Monoclinic Rb4AuBr2Cl from first principles

The starting structure is a calculated one from the Alexandria database (agm004813800).

Structure relaxed by r2SCAN in our DFT code. Relaxed separately: PBEsol (our DFT code), the machine-learned potential PET-OMAD-S and revTPSS (VASP).

Computing times, on virtual CPUs of a shared AMD EPYC server
Method | k-points | One run
r2SCAN (our DFT code) | 4×6×4 | 92 s on 1 CPU
PBEsol (our DFT code) | 4×6×4 | 53 s on 1 CPU
revTPSS (VASP) | 4×6×4 | not given
TASK (VASP) | 4×6×4 | not given
RS-DDH (VASP) | 2×3×2 | not given
HSE06 (VASP) | 2×3×2 | not given
PET-OMAD-S | n/a | under 1 s on 1 CPU
One run is the wall time to compute the 8-atom cell from scratch, at fixed geometry with those k-points, plus any analysis of its bands, orbitals and charges, which differs between methods. One run of RS-DDH (VASP) leaves out the run for its permittivity.

The formation energy's elemental references include the Br2 molecule.

Property | r2SCAN | PBEsol | PET-OMAD-S | revTPSS
Band gap (eV) | 3.75 | 3.41 | n/a | 3.56
Formation energy (eV/atom) | −1.655 | −1.431 | −1.411 | −1.423
Volume per atom (Å³) | 40.34 | 38.94 | 39.01 | 41.84
Mean static permittivity | 5.2 | 5.7 | n/a | n/a
Bulk modulus (GPa) | n/a | 14 | 14 | n/a
Long-wavelength refractive index | 1.62 | 1.68 | n/a | n/a
Shear modulus (GPa) | n/a | 7 | 7 | n/a

In r2SCAN the gap is nearly direct; the valence edge is mainly Au s; the conduction edge is mainly Rb s and Au p. TASK in the program VASP disagrees on the band gap, giving 5.45 eV. The hybrid RS-DDH in the program VASP disagrees on the band gap, giving 5.35 eV.

At 0 K, r2SCAN finds no imaginary vibration at the zone centre.

The crystal is monoclinic (P2/m). Its primitive cell in extended XYZ format, in Å:
8
Lattice="8.3951 0 -0.0032 0 4.8393 0 -2.7876 0 7.9439" pbc="T T T"
Cl -1.394 2.42 3.972
Br 4.198 2.42 -0.002
Br 2.804 0 3.97
Rb -0.029 0 5.89
Rb 5.637 0 2.051
Rb 1.365 2.42 2.032
Rb 4.242 2.42 5.908
Au 0 0 0